Computed properties of Ba2LaCu2InO7 (Pmm2)

Ba2LaCu2InO7 was derived from Ba2LaCu2TlO7 (Pmm2) by replacing Tl by In.

How was it computed?
Structure relaxed by PBEsol in the program VASP. Relaxed separately: the machine-learned potential MACE-MPA-0.

Computing times, on virtual CPUs of a shared server
Method | k-points | One run
PBEsol (VASP) | 8×3×8 | 3.5 min on 4 CPUs
MACE-MPA-0 | n/a | under 1 s on 1 CPU
One run is the wall time to compute the 13-atom cell from scratch, at fixed geometry with those k-points, plus any analysis of its bands, orbitals and charges, which differs between methods.

The density of states is a broadened average over interpolated bands, and can be 20% or more from the value at the Fermi level itself. The orbitals' densities at the program's own Fermi level add up to more than the PBEsol density of states. Two such values in three are over 10% too low, and some by half.

Where are the atoms?
The crystal is orthorhombic (Pmm2). Its primitive cell in POSCAR format:
Ba2LaCu2InO7
1.0
0 0 -3.8513
0 12.5256 0
3.9084 0 0
O Cu Ba La In
7 2 2 1 1
Direct
0 0.6265 0.504
0.5 0.6242 0.0061
0 0.3735 0.504
0.5 0.3758 0.0061
0 0.8398 0.9774
0 0.1602 0.9774
0.5 0 0.3575
0 0.6408 0.0041
0 0.3592 0.0041
0.5 0.7957 0.5059
0.5 0.2043 0.5059
0.5 0.5 0.505
0 0 0.0919

What is known of its stability?
At 0 K, MACE-MPA-0 finds no imaginary vibration in a supercell of 52 atoms.

What does the calculation predict?
Formation energy (eV/atom): PBEsol gives −2.070, MACE-MPA-0 gives −2.094
Volume per atom (Å³): PBEsol gives 14.50, MACE-MPA-0 gives 15.40
Bulk modulus (GPa): MACE-MPA-0 gives 89
Density of states within 0.4 eV of E_F (states/eV per atom): PBEsol gives 0.14

It has no band gap in PBEsol, and the states at the Fermi level are mainly Cu d and O p.